Crystal record: BaLaMn2Sb4 (I4mm)

The starting structure is that of BaMnSb2 (I4/mmm), with 1/2 of the Ba replaced by La in one ordered arrangement.

Method
We optimised the atoms and lattice with plane-wave PBE in VASP, keeping the symmetry. For comparison we relaxed it with the machine-learned potential SevenNet-0.

Computing times, on virtual CPUs of a shared server
Method | k-points | One run
PBE (VASP) | 9×9×9 | 6.2 min on 16 CPUs
SevenNet-0 | n/a | under 1 s on 1 CPU
One run is the wall time to compute the 8-atom cell from scratch, at fixed geometry with those k-points, plus any analysis of its bands, orbitals and charges, which differs between methods.

The density of states is a broadened average over interpolated bands, and can be 20% or more from the value at the Fermi level itself. The formation energy's elemental references include antiferromagnetic fcc Mn. Bulk BaLaMn2Sb4 was computed with one antiparallel order, which can lower its symmetry. At its relaxed geometry under PBE, the parallel order ends about 230 meV per magnetic atom higher, and no other order was tried.

Structure
data_BaLaMn2Sb4
_symmetry_space_group_name_H-M 'I4mm'
_symmetry_Int_Tables_number 107
_cell_length_a 4.436
_cell_length_b 4.436
_cell_length_c 22.97
_cell_angle_alpha 90
_cell_angle_beta 90
_cell_angle_gamma 90
loop_
_atom_site_label
_atom_site_fract_x
_atom_site_fract_y
_atom_site_fract_z
Mn1 0 0.5 0.2563
Sb1 0 0 0.6874
Sb2 0 0 0.3273
Sb3 0 0.5 0.4899
Ba1 0 0 0.111
La1 0 0 0.882

Properties
Property | PBE | SevenNet-0
Formation energy (eV/atom) | −0.603 | −0.545
Volume per atom (Å³) | 28.25 | 28.82
Density of states at E_F (states/eV per atom) | 0.56 | n/a

It has no band gap in PBE.

Stability
At 0 K, SevenNet-0 finds it unstable, with imaginary vibration at the zone centre (down to 37i cm⁻¹).